Trigonal La2PtPd from first principles

The starting structure is a calculated one from the Alexandria database (agm001931368).

Method
The geometry is from r2SCAN (our DFT code, 500 eV cutoff) under symmetry constraints. Single-point runs followed with the hybrid HSE06 (our DFT code). Values from PBEsol (our DFT code) and the machine-learned potential PET-MAD-S 1.6 follow a separate relaxation.

Computing times, on virtual CPUs of a shared Intel Xeon server
Method | k-points | One run
r2SCAN (our DFT code) | 10×10×10 | 72 s on 1 CPU
r2SCAN (VASP) | 10×10×10 | not given
PBEsol (our DFT code) | 10×10×10 | 52 s on 1 CPU
r2SCAN+SOC (our DFT code) | 10×10×10 | 2.3 min on 2 CPUs
rMS-RPBEl (VASP) | 10×10×10 | not given
HSE06 (our DFT code) | 10×10×10 | 34 s on 12 CPUs
HISS (our DFT code) | 10×10×10 | 40 s on 12 CPUs
PET-MAD-S 1.6 | n/a | under 1 s on 1 CPU
One run is the wall time to compute the 4-atom cell from scratch, at fixed geometry with those k-points, plus any analysis of its bands, orbitals and charges, which differs between methods.

The Fermi velocity is from interpolated bands, which at times puts it 10 to 20% too low. HSE06 tends to make a metal's bands too wide and its moments too large, so a GGA is often nearer to measurement. The density of states is a broadened average over interpolated bands, and can be 20% or more from the value at the Fermi level itself.

Properties
Property | r2SCAN | HSE06 | PBEsol | PET-MAD-S 1.6
Formation energy (eV/atom) | −1.023 | n/a | −0.863 | −0.995
Volume per atom (Å³) | 27.22 | n/a | 26.10 | 27.25
Bulk modulus (GPa) | n/a | n/a | 75 | 64
Density of states at E_F (states/eV per atom) | 0.52 | 0.49 | 0.52 | n/a
Shear modulus (GPa) | n/a | n/a | 25 | 20
Debye temperature from elasticity (K) | n/a | n/a | 184 | 169
Highest phonon at Γ (cm⁻¹) | n/a | n/a | 139 | 142
Mean Fermi velocity (10⁵ m/s) | 5.0 | 5.7 | 5.1 | n/a

It has no band gap in r2SCAN. It has none in HSE06 or HISS either.

Stability
At 0 K, PBEsol finds no imaginary vibration at the zone centre.

Structure
data_La2PtPd
_symmetry_space_group_name_H-M 'R-3m'
_symmetry_Int_Tables_number 166
_cell_length_a 4.254
_cell_length_b 4.254
_cell_length_c 20.847
_cell_angle_alpha 90
_cell_angle_beta 90
_cell_angle_gamma 120
loop_
_atom_site_label
_atom_site_fract_x
_atom_site_fract_y
_atom_site_fract_z
Pd1 0 0 0
La1 0 0 0.2481
Pt1 0 0 0.5